Ga7AlP4As4 (R3m)

The starting structure is that of GaAs (F-43m), with 1/8 of the Ga replaced by Al and 1/2 of the As replaced by P in one ordered arrangement.

The geometry is from r2SCAN (our DFT code, 500 eV cutoff) under symmetry constraints. Values from PBEsol (our DFT code) and the machine-learned potential PET-OMat-S follow a separate relaxation.

Computing times, on virtual CPUs of a shared AMD EPYC server
Method | k-points | One run
r2SCAN (our DFT code) | 7×7×7 | 3.1 min on 2 CPUs
r2SCAN (VASP) | 7×7×7 | not given
PBEsol (our DFT code) | 7×7×7 | 3.1 min on 1 CPU
TPSS (VASP) | 7×7×7 | not given
mTASK (VASP) | 7×7×7 | not given
HSE03 (VASP) | 3×3×3 | not given
HSE06 (VASP) | 3×3×3 | not given
PET-OMat-S | n/a | under 1 s on 1 CPU
One run is the wall time to compute the 16-atom cell from scratch, at fixed geometry with those k-points, plus any analysis of its bands, orbitals and charges, which differs between methods. Semilocal runs correct the energies, forces and stresses of HSE03 (VASP) and HSE06 (VASP) for a coarse k-mesh, and a single run's time leaves them out.

The formation energy's elemental references include orthorhombic P. The hardness isn't simulated, but is estimated as 0.151 times the shear modulus, by Teter's empirical rule. In tests on known covalent crystals, that was typically within 20% of the measured hardness, and at times 50% off. It leaves out the hardening of real samples by alloying, dopants and other defects.

Formation energy (eV/atom): r2SCAN gives −0.504, PBEsol gives −0.368, PET-OMat-S gives −0.386
Bulk modulus (GPa): PBEsol gives 77, PET-OMat-S gives 67
Vickers hardness estimate (GPa): PBEsol gives 7.1, PET-OMat-S gives 6.4
Shear modulus (GPa): PBEsol gives 47, PET-OMat-S gives 43

At 0 K, PBEsol finds no imaginary vibration at the zone centre.

The crystal is trigonal, R3m (No. 160, hexagonal axes), with a = 3.932 Å, c = 77.051 Å. Its sites are Al 3a (0, 0, 0.2489); P 3a (0, 0, 0.2181), 3a (0, 0, 0.4681), 3a (0, 0, 0.0943), 3a (0, 0, 0.3443); Ga 3a (0, 0, 0.0012), 3a (0, 0, 0.6250), 3a (0, 0, 0.8749), 3a (0, 0, 0.4988), 3a (0, 0, 0.1250), 3a (0, 0, 0.7512), 3a (0, 0, 0.3750); As 3a (0, 0, 0.9694), 3a (0, 0, 0.5933), 3a (0, 0, 0.8431), 3a (0, 0, 0.7194). Al has 3 As at 2.42 and 1 P at 2.37 Å.